Computed properties of Zr2OS (P63/mmc)

Zr2OS was built from Zr2CS (P63/mmc) by replacing C by O.

We optimised the atoms and lattice with plane-wave r2SCAN in our DFT code, keeping the symmetry. For comparison we relaxed it with PBEsol (our DFT code).

Computing times, on virtual CPUs of a shared AMD EPYC server
Method | k-points | One run
r2SCAN (our DFT code) | 13×13×3 | 36 s on 1 CPU
PBEsol (our DFT code) | 13×13×3 | 21 s on 1 CPU
rSCAN (VASP) | 13×13×3 | not given
HSE06 (our DFT code) | 11×11×3 | 55 s on 6 CPUs
One run is the wall time to compute the 8-atom cell from scratch, at fixed geometry with those k-points, plus any analysis of its bands, orbitals and charges, which differs between methods.

The formation energy's elemental references include the S8 molecule. The resistivity is only the part that phonons cause in a perfect, ordered crystal, by the Boltzmann equation with harmonic phonons and no thermal expansion. In tests, half of 74 compounds measured 1.1 to 2 times r2SCAN's value, or 1.2 to 2.1 times PBEsol's, in part from their defects. A quarter measured more, carbides often several times as much, and a few about a third less than was computed. Oxides are less sure: in IrO₂, both functionals give only about a quarter of a clean crystal's value. The mean over directions is the inverse of the mean conductivity, and is near a polycrystal's value.

The crystal is hexagonal (P63/mmc). Its primitive cell in fractional coordinates:
a, b, c = 3.234, 3.234, 12.964 Å; α, β, γ = 90°, 90°, 120°
O 0 0 0
O 0 0 0.5
S 0.3333 0.6667 0.25
S 0.6667 0.3333 0.75
Zr 0.3333 0.6667 0.6108
Zr 0.6667 0.3333 0.3892
Zr 0.6667 0.3333 0.1108
Zr 0.3333 0.6667 0.8892

Property | Method and value
Formation energy (eV/atom) | r2SCAN gives −2.076, PBEsol gives −2.058
Volume per atom (Å³) | r2SCAN gives 14.67, PBEsol gives 14.24
Resistivity from phonons at 300 K (mean over directions), in μΩ cm | PBEsol gives 68.4
Bulk modulus (GPa) | PBEsol gives 184

It has no band gap in r2SCAN, and the states at the Fermi level are mainly Zr d. It has none in HSE06 either. The machine-learned potential MACE-MPA-0 disagrees on the volume per atom, giving 15.74 Å³.

At 0 K, r2SCAN finds an imaginary vibration in a supercell of 256 atoms, which may only come from too few k-points, though PBEsol finds no imaginary vibration in a supercell of 256 atoms.